Relaxed structures from a DFT study of 3C-SiC (F-43m) with Ga on 6.25% of the Si sites (3.0×10²¹ cm⁻³); periodic array of neutral dopants, at the undoped r2SCAN lattice

They can include metastable forms, forms that only their symmetry keeps from distorting, and reference structures, such as a clean host or a free molecule. Many lattices were held, and may come from another functional.

A doped cell (GaSi15C16), relaxed in r2SCAN on the undoped crystal's lattice:
{"group": "I-43m", "cell": {"a": 8.713}, "sites": [["C", "8c", 0.1323, 0.1323, 0.1323], ["C", "24g", 0.1239, 0.1239, 0.6253], ["Ga", "2a", 0, 0, 0], ["Si", "6b", 0, 0, 0.5], ["Si", "24g", 0.0008, 0.2506, 0.2506]]}
